Relaxed structures: Ge7Si5

One point defect at a time was put into Ge7Si5: Ge vacancy (site 5 of 7); Si interstitial. The perfect cell has 24 atoms. Its lattice was held, and the atoms relaxed.

Ge7Si5 (Pm), relaxed in PBEsol (GPAW):
{"group": "Pm", "cell": {"a": 5.565, "b": 3.946, "c": 11.853, "beta": 90.0}, "sites": [["Ge", "1a", 0.0054, 0, 0.3398], ["Ge", "1a", 0.246, 0, 0.8279], ["Ge", "1a", 0.2473, 0, 0.167], ["Ge", "1a", 0.9936, 0, 0.9979], ["Ge", "1b", 0.5045, 0.5, 0.1655], ["Ge", "1b", 0.5059, 0.5, 0.8294], ["Ge", "1b", 0.7463, 0.5, 0.3391], ["Si", "1a", 0.2565, 0, 0.5053], ["Si", "1a", 0.9955, 0, 0.6621], ["Si", "1b", 0.4955, 0.5, 0.5053], ["Si", "1b", 0.7474, 0.5, 0.9979], ["Si", "1b", 0.7561, 0.5, 0.6627]]}

A neutral Ge vacancy (site 5 of 7) in Ge7Si5 (Pm), 24-atom cell, relaxed in r2SCAN (VASP):
23
Lattice="-5.5587 3.9393 0 5.5587 3.9393 0 0.0001 3.9393 -11.8286" pbc="T T T"
Ge -0.014 7.878 -11.822
Ge 5.544 7.88 -11.822
Si -1.409 9.848 -11.623
Ge -2.769 5.909 -9.894
Ge -4.207 7.878 -9.756
Ge 1.352 7.879 -9.756
Ge 2.844 5.909 -9.412
Ge -0.135 3.76 -7.804
Ge -1.392 5.909 -7.834
Ge -0.135 8.058 -7.804
Si 2.806 5.909 -6.203
Si 1.432 3.946 -5.955
Si 1.432 7.872 -5.955
Si -2.807 5.909 -5.862
Si 4.235 5.909 -4.209
Si 0.016 3.953 -4.041
Si -1.35 5.909 -3.961
Si 0.016 7.865 -4.041
Ge 2.847 5.909 -2.139
Ge -4.174 3.939 -2.039
Ge 1.385 3.939 -2.039
Ge -2.711 5.909 -1.907
Si -1.395 1.97 -0.075

A neutral Ge vacancy (site 5 of 7) in Ge7Si5 (Pm), 24-atom cell, relaxed in PBEsol (GPAW):
23
Lattice="-5.5647 3.9457 0 5.5647 3.9457 0 0.0001 3.9457 -11.8531" pbc="T T T"
Ge 0.003 3.95 -11.827
Ge 0.003 7.887 -11.827
Si -1.414 9.864 -11.574
Ge -2.761 5.919 -9.908
Ge -4.196 7.905 -9.745
Ge 1.369 7.877 -9.745
Ge 2.902 5.919 -9.262
Ge -0.188 3.659 -7.831
Ge -1.347 5.919 -7.848
Ge -0.188 8.178 -7.831
Si 2.804 5.919 -6.331
Si 1.424 3.947 -5.999
Si 1.424 7.89 -5.999
Si -2.81 5.919 -5.882
Si 4.215 5.919 -4.285
Si 0.01 3.955 -4.075
Si 0.01 7.882 -4.075
Si -1.356 5.919 -3.966
Ge 2.858 5.919 -2.181
Ge -4.189 3.948 -2.052
Ge 1.375 3.943 -2.052
Ge -2.697 5.919 -1.875
Si -1.404 1.973 -0.088

A neutral Si interstitial in Ge7Si5 (Pm), 24-atom cell, relaxed in r2SCAN (VASP):
25
Lattice="-5.5587 3.9393 0 5.5587 3.9393 0 0.0001 3.9393 -11.8286" pbc="T T T"
Ge -0.185 7.934 -11.802
Si -1.75 9.675 -11.807
Ge 1.927 5.345 -10.473
Si 4.546 7.083 -10.118
Ge -2.439 5.181 -9.86
Ge 1.189 7.607 -9.829
Ge -4.245 7.164 -9.444
Ge 4.132 5.994 -7.851
Ge -0.067 7.907 -7.788
Ge -1.411 5.877 -7.724
Ge 0.067 3.946 -7.451
Si 2.721 5.961 -5.879
Si 1.369 7.904 -5.872
Si -2.851 5.921 -5.819
Si 1.482 3.984 -5.617
Si -0.088 7.929 -4.052
Si -1.37 5.952 -4.006
Si 4.164 5.963 -4.023
Si -0.071 3.981 -3.886
Ge -4.194 3.984 -2.172
Ge 2.721 5.924 -2.087
Ge -2.791 6.002 -2.093
Ge 1.261 3.98 -1.942
Ge 0.233 0.532 -0.111
Si -1.545 2.056 -0.109

A neutral Si interstitial in Ge7Si5 (Pm), 24-atom cell, relaxed in PBEsol (GPAW):
25
Lattice="-5.5647 3.9457 0 5.5647 3.9457 0 0.0001 3.9457 -11.8531" pbc="T T T"
Ge -0.162 7.962 -11.81
Ge 1.992 5.324 -10.442
Si 4.574 7.106 -10.123
Ge -2.421 5.206 -9.887
Ge 1.219 7.608 -9.837
Ge -4.227 7.115 -9.416
Ge 4.064 5.994 -7.9
Ge -0.073 7.948 -7.809
Ge -1.397 5.895 -7.745
Ge 0.043 3.924 -7.447
Si 2.695 5.969 -5.897
Si 1.361 7.926 -5.886
Si -2.858 5.93 -5.842
Si 1.477 3.982 -5.605
Si 4.154 5.976 -4.051
Si -0.107 7.947 -4.075
Si -1.372 5.958 -4.032
Si -0.085 3.982 -3.885
Ge -4.219 3.986 -2.185
Ge 2.713 5.933 -2.112
Ge -2.805 6.003 -2.117
Ge 1.261 3.979 -1.939
Ge 0.248 0.551 -0.099
Si -1.547 2.083 -0.129
Si -1.72 5.784 -0.005
